Relaxed structures: SrRuTeO6

Biaxial strain was applied to SrRuTeO6 in the (0001) plane. Positive strain is tensile. Indices refer to the conventional cell of the ordered crystal (P312). The atoms and the rest of the lattice relaxed, so that the only stress is the imposed one.

SrRuTeO6 (P312), spin-polarized, relaxed in HSE06:
{"group": "P312", "cell": {"a": 5.219, "c": 5.381}, "sites": [["O", "6l", 0.384, 0.0081, 0.7008], ["Ru", "1d", "1/3", "2/3", 0.5], ["Sr", "1a", 0, 0, 0], ["Te", "1f", "2/3", "1/3", 0.5]]}

SrRuTeO6 (P312), spin-polarized, relaxed in PBEsol:
{"group": "P312", "cell": {"a": 5.239, "c": 5.332}, "sites": [["O", "6l", 0.0007, 0.373, 0.703], ["Ru", "1d", "1/3", "2/3", 0.5], ["Sr", "1a", 0, 0, 0], ["Te", "1f", "2/3", "1/3", 0.5]]}

SrRuTeO6 (P312), -0.75% biaxial strain in the (0001) plane, spin-polarized, relaxed in HSE06:
{"group": "P312", "cell": {"a": 5.18, "c": 5.42}, "sites": [["O", "6l", 0.3828, 0.008, 0.7004], ["Ru", "1d", "1/3", "2/3", 0.5], ["Sr", "1a", 0, 0, 0], ["Te", "1f", "2/3", "1/3", 0.5]]}

SrRuTeO6 (P312), -0.75% biaxial strain in the (0001) plane, spin-polarized, relaxed in PBEsol:
{"group": "P312", "cell": {"a": 5.199, "c": 5.376}, "sites": [["O", "6l", 0.0003, 0.3715, 0.7023], ["Ru", "1d", "1/3", "2/3", 0.5], ["Sr", "1a", 0, 0, 0], ["Te", "1f", "2/3", "1/3", 0.5]]}

SrRuTeO6 (P312), -0.75% biaxial strain in the (0001) plane, spin-polarized, relaxed in r2SCAN:
{"group": "P312", "cell": {"a": 5.202, "c": 5.403}, "sites": [["O", "6l", 0.3817, 0.0069, 0.7029], ["Ru", "1d", "1/3", "2/3", 0.5], ["Sr", "1a", 0, 0, 0], ["Te", "1f", "2/3", "1/3", 0.5]]}

SrRuTeO6 (P312), -1.5% biaxial strain in the (0001) plane, spin-polarized, relaxed in HSE06:
{"group": "P312", "cell": {"a": 5.141, "c": 5.46}, "sites": [["O", "6l", 0.3814, 0.0079, 0.6998], ["Ru", "1d", "1/3", "2/3", 0.5], ["Sr", "1a", 0, 0, 0], ["Te", "1f", "2/3", "1/3", 0.5]]}

SrRuTeO6 (P312), -1.5% biaxial strain in the (0001) plane, spin-polarized, relaxed in PBEsol:
{"group": "P312", "cell": {"a": 5.16, "c": 5.419}, "sites": [["O", "6l", 0.37, 0, 0.7016], ["Ru", "1d", "1/3", "2/3", 0.5], ["Sr", "1a", 0, 0, 0], ["Te", "1f", "2/3", "1/3", 0.5]]}

SrRuTeO6 (P312), -1.5% biaxial strain in the (0001) plane, spin-polarized, relaxed in r2SCAN:
{"group": "P312", "cell": {"a": 5.163, "c": 5.445}, "sites": [["O", "6l", 0.3803, 0.0069, 0.7022], ["Ru", "1d", "1/3", "2/3", 0.5], ["Sr", "1a", 0, 0, 0], ["Te", "1f", "2/3", "1/3", 0.5]]}

SrRuTeO6 (P312), -2.25% biaxial strain in the (0001) plane, spin-polarized, relaxed in HSE06:
{"group": "P312", "cell": {"a": 5.101, "c": 5.501}, "sites": [["O", "6l", 0.3799, 0.0079, 0.6993], ["Ru", "1d", "1/3", "2/3", 0.5], ["Sr", "1a", 0, 0, 0], ["Te", "1f", "2/3", "1/3", 0.5]]}

SrRuTeO6 (P312), -2.25% biaxial strain in the (0001) plane, spin-polarized, relaxed in PBEsol:
{"group": "P312", "cell": {"a": 5.121, "c": 5.463}, "sites": [["O", "6l", 0.3687, 0.0003, 0.7009], ["Ru", "1d", "1/3", "2/3", 0.5], ["Sr", "1a", 0, 0, 0], ["Te", "1f", "2/3", "1/3", 0.5]]}

SrRuTeO6 (P312), -2.25% biaxial strain in the (0001) plane, spin-polarized, relaxed in r2SCAN:
{"group": "P312", "cell": {"a": 5.123, "c": 5.489}, "sites": [["O", "6l", 0.3788, 0.0069, 0.7015], ["Ru", "1d", "1/3", "2/3", 0.5], ["Sr", "1a", 0, 0, 0], ["Te", "1f", "2/3", "1/3", 0.5]]}

SrRuTeO6 (P312), -2.25% biaxial strain in the (0001) plane, other dimensions held, spin-polarized, relaxed in HSE06:
{"group": "P312", "cell": {"a": 5.101, "c": 5.381}, "sites": [["O", "6l", 0.3806, 0.0078, 0.703], ["Ru", "1d", "1/3", "2/3", 0.5], ["Sr", "1a", 0, 0, 0], ["Te", "1f", "2/3", "1/3", 0.5]]}

SrRuTeO6 (P312), -2.25% biaxial strain in the (0001) plane, other dimensions held, spin-polarized, relaxed in PBEsol:
{"group": "P312", "cell": {"a": 5.121, "c": 5.332}, "sites": [["O", "6l", 0.3701, 0.0005, 0.7051], ["Ru", "1d", "1/3", "2/3", 0.5], ["Sr", "1a", 0, 0, 0], ["Te", "1f", "2/3", "1/3", 0.5]]}

SrRuTeO6 (P312), -2.25% biaxial strain in the (0001) plane, other dimensions held, spin-polarized, relaxed in r2SCAN:
{"group": "P312", "cell": {"a": 5.123, "c": 5.361}, "sites": [["O", "6l", 0.3799, 0.0069, 0.7056], ["Ru", "1d", "1/3", "2/3", 0.5], ["Sr", "1a", 0, 0, 0], ["Te", "1f", "2/3", "1/3", 0.5]]}
